Relaxed structures: CuSe

The crystal structure of CuSe was changed from P63/mmc to P4/nmm, wurtzite or NiAs type. The composition was held, and the atoms and the lattice relaxed within each structure's symmetry.

CuSe (P63/mmc), started as P63/mmc, unstable to distortion according to a learned potential, relaxed in PBE+D3(BJ) (VASP):
{"group": "P6_3/mmc", "cell": {"a": 3.977, "c": 17.21}, "sites": [["Cu", "2d", "1/3", "2/3", 0.75], ["Cu", "4f", "1/3", "2/3", 0.1078], ["Se", "2c", "1/3", "2/3", 0.25], ["Se", "4e", 0, 0, 0.07]]}

CuSe (P63mc), relaxed in PBE+D3(BJ) (VASP):
{"group": "P6_3mc", "cell": {"a": 3.727, "c": 6.603}, "sites": [["Cu", "2b", "1/3", "2/3", 0.0108], ["Se", "2b", "1/3", "2/3", 0.3652]]}
